Relaxed structures: HfSn3O8

In HfSn3O8, one Sn atom in 6 (site 2 of 2) was replaced by Ga or In. All runs used one cell of 24 atoms, in which the atoms and the lattice relaxed.

Ga substituting for Sn (site 2 of 2) in HfSn3O8 (P2/m), 1 in 6, spin-polarized, relaxed in PBE (VASP):
{"group": "C2/m", "cell": {"a": 9.658, "b": 6.417, "c": 10.76, "beta": 116.29}, "sites": [["Ga", "2a", 0, 0, 0], ["Hf", "4i", 0.2482, 0, 0.5007], ["O", "4i", 0.0189, 0, 0.3479], ["O", "4i", 0.0216, 0.5, 0.3444], ["O", "4i", 0.2243, 0, 0.1467], ["O", "4i", 0.227, 0.5, 0.1528], ["O", "8j", 0.0465, 0.2428, 0.9046], ["O", "8j", 0.201, 0.2529, 0.5975], ["Sn", "2b", 0, 0.5, 0], ["Sn", "8j", 0.1277, 0.2513, 0.7553]]}

In substituting for Sn (site 2 of 2) in HfSn3O8 (P2/m), 1 in 6, relaxed in PBE (VASP):
{"group": "C2/m", "cell": {"a": 9.734, "b": 6.491, "c": 10.859, "beta": 116.02}, "sites": [["Hf", "4i", 0.2497, 0.5, 0.5024], ["In", "2a", 0, 0, 0], ["O", "4i", 0.0214, 0, 0.3462], ["O", "4i", 0.0229, 0.5, 0.3535], ["O", "4i", 0.2315, 0.5, 0.1526], ["O", "4i", 0.2334, 0, 0.1608], ["O", "8j", 0.047, 0.2596, 0.8993], ["O", "8j", 0.2005, 0.2462, 0.5954], ["Sn", "2b", 0, 0.5, 0], ["Sn", "8j", 0.1246, 0.2511, 0.75]]}
